Relaxed structures: TiAu

In TiAu, every Ti atom was replaced by V, Zr or Ta. Each began in the structure of TiAu, and the atoms and the lattice relaxed within its symmetry.

TiAu (P4/nmm), relaxed in LAK (VASP):
{"group": "P4/nmm", "origin": 2, "cell": {"a": 3.344, "c": 6.3}, "sites": [["Au", "2c", 0.25, 0.25, 0.3558], ["Ti", "2c", 0.25, 0.25, 0.8678]]}

VAu (P4/nmm), spin-polarized, relaxed in LAK (VASP):
{"group": "P4/nmm", "origin": 2, "cell": {"a": 3.213, "c": 6.34}, "sites": [["Au", "2c", 0.25, 0.25, 0.3504], ["V", "2c", 0.25, 0.25, 0.8934]]}

VAu (P4/nmm), spin-polarized, relaxed in TM (VASP):
{"group": "P4/nmm", "origin": 2, "cell": {"a": 3.185, "c": 6.006}, "sites": [["Au", "2c", 0.25, 0.25, 0.3595], ["V", "2c", 0.25, 0.25, 0.8876]]}

ZrAu (P4/nmm), relaxed in LAK (VASP):
{"group": "P4/nmm", "origin": 2, "cell": {"a": 3.602, "c": 6.468}, "sites": [["Au", "2c", 0.25, 0.25, 0.3689], ["Zr", "2c", 0.25, 0.25, 0.85]]}

ZrAu (P4/nmm), relaxed in TM (VASP):
{"group": "P4/nmm", "origin": 2, "cell": {"a": 3.511, "c": 6.345}, "sites": [["Au", "2c", 0.25, 0.25, 0.376], ["Zr", "2c", 0.25, 0.25, 0.8499]]}

TaAu (P4/nmm), relaxed in LAK (VASP):
{"group": "P4/nmm", "origin": 2, "cell": {"a": 3.458, "c": 6.127}, "sites": [["Au", "2c", 0.25, 0.25, 0.3718], ["Ta", "2c", 0.25, 0.25, 0.8731]]}

TaAu (P4/nmm), relaxed in TM (VASP):
{"group": "P4/nmm", "origin": 2, "cell": {"a": 3.397, "c": 5.996}, "sites": [["Au", "2c", 0.25, 0.25, 0.376], ["Ta", "2c", 0.25, 0.25, 0.87]]}

VAu (P4/nmm), held on the lattice of TiAu, spin-polarized, relaxed in LAK (VASP):
{"group": "P4/nmm", "origin": 2, "cell": {"a": 3.345, "c": 6.299}, "sites": [["Au", "2c", 0.25, 0.25, 0.3489], ["V", "2c", 0.25, 0.25, 0.8912]]}

VAu (P4/nmm), held on the lattice of TiAu, spin-polarized, relaxed in TM (VASP):
{"group": "P4/nmm", "origin": 2, "cell": {"a": 3.308, "c": 6.069}, "sites": [["Au", "2c", 0.25, 0.25, 0.3601], ["V", "2c", 0.25, 0.25, 0.8842]]}
